Relaxed structures: InAl2N2P

In InAl2N2P, a fraction x of the In atoms was replaced by Ga. Every composition used one cell of 12 atoms with 2 of these sites, and the atoms and the lattice relaxed.

InAl2N2P (Cm), relaxed in r2SCAN:
{"group": "Cm", "cell": {"a": 6.037, "b": 3.479, "c": 8.707, "beta": 90.05}, "sites": [["Al", "2a", 0.1664, 0.5, 0.697], ["Al", "2a", 0.3335, 0, 0.3104], ["In", "2a", 0.4999, 0.5, 0.9998], ["N", "2a", 0.1667, 0.5, 0.9117], ["N", "2a", 0.5, 0.5, 0.2517], ["P", "2a", 0.3335, 0, 0.5795]]}

InAl2N2P (Cm), relaxed in PBEsol:
{"group": "Cm", "cell": {"a": 6.018, "b": 3.462, "c": 8.735, "beta": 90.1}, "sites": [["Al", "2a", 0.1662, 0.5, 0.6985], ["Al", "2a", 0.3336, 0, 0.3086], ["In", "2a", 0.4997, 0.5, 0.0008], ["N", "2a", 0.0001, 0, 0.2516], ["N", "2a", 0.1667, 0.5, 0.9127], ["P", "2a", 0.3336, 0, 0.5778]]}

InAl2N2P (Cm), relaxed in HSE12s:
{"group": "Cm", "cell": {"a": 6.006, "b": 3.467, "c": 8.659, "beta": 90.01}, "sites": [["Al", "2a", 0.1666, 0.5, 0.6977], ["Al", "2a", 0.3334, 0, 0.3103], ["In", "2a", 0.5, 0.5, 0.9991], ["N", "2a", 0.1667, 0.5, 0.9129], ["N", "2a", 0.5, 0.5, 0.2502], ["P", "2a", 0.3334, 0, 0.5799]]}

InAl2N2P (Cm), relaxed in HSE06:
{"group": "Cm", "cell": {"a": 6.025, "b": 3.477, "c": 8.682, "beta": 90.01}, "sites": [["Al", "2a", 0.1666, 0.5, 0.6972], ["Al", "2a", 0.3333, 0, 0.3104], ["In", "2a", 0.5, 0.5, 0.9992], ["N", "2a", 0.1667, 0.5, 0.9127], ["N", "2a", 0.5, 0.5, 0.2507], ["P", "2a", 0.3334, 0, 0.5798]]}

InGaAl4N4P2 (Cm), relaxed in r2SCAN:
{"group": "Cm", "cell": {"a": 18.085, "b": 3.407, "c": 5.939, "beta": 108.94}, "sites": [["Al", "2a", 0.1473, 0.5, 0.3047], ["Al", "2a", 0.1502, 0, 0.8241], ["Al", "2a", 0.3473, 0, 0.6816], ["Al", "2a", 0.3487, 0.5, 0.1827], ["Ga", "2a", 0.4982, 0.5, 0.9959], ["In", "2a", 0.0019, 0.5, 0.5018], ["N", "2a", 0.0368, 0.5, 0.1811], ["N", "2a", 0.0412, 0, 0.7322], ["N", "2a", 0.3754, 0, 0.3769], ["N", "2a", 0.3817, 0.5, 0.8812], ["P", "2a", 0.2075, 0, 0.5413], ["P", "2a", 0.2138, 0.5, 0.0465]]}

InGaAl4N4P2 (Cm), relaxed in PBEsol:
{"group": "Cm", "cell": {"a": 18.14, "b": 3.392, "c": 5.921, "beta": 108.82}, "sites": [["Al", "2a", 0.1464, 0.5, 0.3031], ["Al", "2a", 0.1494, 0, 0.8234], ["Al", "2a", 0.3479, 0, 0.6823], ["Al", "2a", 0.3497, 0.5, 0.1836], ["Ga", "2a", 0.4979, 0.5, 0.9962], ["In", "2a", 0.0016, 0.5, 0.5011], ["N", "2a", 0.0362, 0.5, 0.1802], ["N", "2a", 0.0407, 0, 0.732], ["N", "2a", 0.3755, 0, 0.3773], ["N", "2a", 0.3817, 0.5, 0.8813], ["P", "2a", 0.2082, 0, 0.542], ["P", "2a", 0.2148, 0.5, 0.0475]]}

InGaAl4N4P2 (Cm), relaxed in HSE12s:
{"group": "Cm", "cell": {"a": 18.006, "b": 3.396, "c": 5.906, "beta": 108.98}, "sites": [["Al", "2a", 0.1471, 0.5, 0.3049], ["Al", "2a", 0.15, 0, 0.8241], ["Al", "2a", 0.3472, 0, 0.6814], ["Al", "2a", 0.3486, 0.5, 0.1824], ["Ga", "2a", 0.4984, 0.5, 0.9962], ["In", "2a", 0.0021, 0.5, 0.5024], ["N", "2a", 0.0365, 0.5, 0.1821], ["N", "2a", 0.0408, 0, 0.7306], ["N", "2a", 0.376, 0, 0.3774], ["N", "2a", 0.3821, 0.5, 0.8816], ["P", "2a", 0.2074, 0, 0.5409], ["P", "2a", 0.2136, 0.5, 0.0461]]}

InGaAl4N4P2 (Cm), relaxed in HSE06:
{"group": "Cm", "cell": {"a": 18.055, "b": 3.407, "c": 5.925, "beta": 108.99}, "sites": [["Al", "2a", 0.1474, 0.5, 0.3052], ["Al", "2a", 0.1502, 0, 0.8243], ["Al", "2a", 0.3471, 0, 0.6813], ["Al", "2a", 0.3486, 0.5, 0.1823], ["Ga", "2a", 0.4984, 0.5, 0.9961], ["In", "2a", 0.002, 0.5, 0.5023], ["N", "2a", 0.0366, 0.5, 0.1821], ["N", "2a", 0.0409, 0, 0.7307], ["N", "2a", 0.3758, 0, 0.3772], ["N", "2a", 0.3819, 0.5, 0.8814], ["P", "2a", 0.2074, 0, 0.5409], ["P", "2a", 0.2137, 0.5, 0.0461]]}

GaAl2N2P (Cm), relaxed in r2SCAN:
{"group": "Cm", "cell": {"a": 5.814, "b": 3.348, "c": 8.433, "beta": 90.07}, "sites": [["Al", "2a", 0.1663, 0.5, 0.7068], ["Al", "2a", 0.3334, 0, 0.299], ["Ga", "2a", 0.5, 0.5, 0.0022], ["N", "2a", 0.0001, 0, 0.235], ["N", "2a", 0.1667, 0.5, 0.9305], ["P", "2a", 0.3335, 0, 0.5766]]}

GaAl2N2P (Cm), relaxed in PBEsol:
{"group": "Cm", "cell": {"a": 5.781, "b": 3.333, "c": 8.482, "beta": 90.03}, "sites": [["Al", "2a", 0.1665, 0.5, 0.7092], ["Al", "2a", 0.3333, 0, 0.2973], ["Ga", "2a", 0.5, 0.5, 0.0026], ["N", "2a", 0, 0, 0.2347], ["N", "2a", 0.1667, 0.5, 0.9317], ["P", "2a", 0.3334, 0, 0.5745]]}

GaAl2N2P (Cm), relaxed in HSE12s:
{"group": "Cm", "cell": {"a": 5.783, "b": 3.337, "c": 8.399, "beta": 90.02}, "sites": [["Al", "2a", 0.1666, 0.5, 0.7069], ["Al", "2a", 0.3334, 0, 0.2992], ["Ga", "2a", 0.5, 0.5, 0.002], ["N", "2a", 0, 0, 0.2343], ["N", "2a", 0.1667, 0.5, 0.9307], ["P", "2a", 0.3334, 0, 0.5769]]}

GaAl2N2P (Cm), relaxed in HSE06:
{"group": "Cm", "cell": {"a": 5.803, "b": 3.348, "c": 8.422, "beta": 90.02}, "sites": [["Al", "2a", 0.1666, 0.5, 0.7065], ["Al", "2a", 0.3334, 0, 0.2994], ["Ga", "2a", 0.5, 0.5, 0.002], ["N", "2a", 0, 0, 0.2347], ["N", "2a", 0.1667, 0.5, 0.9306], ["P", "2a", 0.3334, 0, 0.5768]]}
